Relaxed structures: CrSe2

The amount of I in strained CrSe2 was varied, by putting it in place of one Se atom in cells of 24 and 6 atoms. In each cell the atoms and the lattice normal to the strained plane relaxed.

CrSe2 (P63/mmc), under +1% of biaxial strain in the (0001) plane, relaxed in LDA (Quantum ESPRESSO):
{"group": "P6_3/mmc", "cell": {"a": 3.227, "c": 12.239}, "sites": [["Cr", "2d", "1/3", "2/3", 0.75], ["Se", "4f", "1/3", "2/3", 0.1253]]}

I substituting for Se in CrSe2 (P63/mmc), under +1% of biaxial strain in the (0001) plane, 25% I, spin-polarized, relaxed in rev-vdW-DF2 (VASP):
6
Lattice="3.2268 0 0 -1.6134 2.7945 0 0 0 13.1573" pbc="T T T"
Se 0 1.863 1.658
Cr 1.613 0.932 3.224
Se 0 1.863 4.782
I 1.613 0.932 8.139
Cr 0 1.863 10.071
Se 1.613 0.932 11.598

I substituting for Se in CrSe2 (P63/mmc), under +1% of biaxial strain in the (0001) plane, 25% I, spin-polarized, relaxed in LDA (Quantum ESPRESSO):
6
Lattice="3.2268 0 0 -1.6134 2.7945 0 0 0 12.6876" pbc="T T T"
Se 0 1.863 1.576
Cr 1.613 0.932 3.102
Se 0 1.863 4.619
I 1.613 0.932 7.846
Cr 0 1.863 9.717
Se 1.613 0.932 11.202
